Trigonal Ta2WRe2P5 from first principles

This crystal was derived from Ta2WMo2P5 (P3m1; itself made from MoP by substitution) by replacing Mo by Re.

Method
VASP relaxed the cell in r2SCAN, with PBE PAW potentials (P, Ta_pv, W_sv, Re), a 500 eV cutoff, Gaussian smearing of 0.1 eV. A copy was also relaxed with the machine-learned potential MACE-MPA-0.

Computing times, on virtual CPUs of a shared Intel Xeon server
Method | k-points | One run
r2SCAN (VASP) | 12×12×2 | not given
r2SCAN (GPAW) | 12×12×2 | 2.4 min on 8 CPUs
SCAN (VASP) | 12×12×2 | not given
MACE-MPA-0 | n/a | under 1 s on 1 CPU
One run is the wall time to compute the 10-atom cell from scratch, at fixed geometry with those k-points, plus any analysis of its bands, orbitals and charges, which differs between methods.

The formation energy's elemental references include orthorhombic P. The density of states is a broadened average over interpolated bands, and can be 20% or more from the value at the Fermi level itself.

Structure
data_Ta2WRe2P5
_symmetry_space_group_name_H-M 'P3m1'
_symmetry_Int_Tables_number 156
_cell_length_a 3.273
_cell_length_b 3.273
_cell_length_c 15.935
_cell_angle_alpha 90
_cell_angle_beta 90
_cell_angle_gamma 120
loop_
_atom_site_label
_atom_site_fract_x
_atom_site_fract_y
_atom_site_fract_z
P1 0.3333 0.6667 0.8957
P2 0.3333 0.6667 0.7033
P3 0.3333 0.6667 0.4956
P4 0.3333 0.6667 0.3022
P5 0.3333 0.6667 0.1042
Re1 0 0 0.7993
Re2 0 0 0.3975
Ta1 0 0 0.9986
Ta2 0 0 0.5987
W1 0 0 0.2049

Properties
Property | Method and value
Formation energy (eV/atom) | r2SCAN gives −0.516, MACE-MPA-0 gives −0.487
Volume per atom (Å³) | r2SCAN gives 14.78, MACE-MPA-0 gives 14.47
Bulk modulus (GPa) | MACE-MPA-0 gives 260
Density of states at E_F (states/eV per atom) | r2SCAN gives 0.45

It has no band gap in r2SCAN, and the states at the Fermi level are mainly Re d and Ta d.

Stability
At 0 K, MACE-MPA-0 finds it unstable, with imaginary vibration in a supercell of 40 atoms (down to 67i cm⁻¹).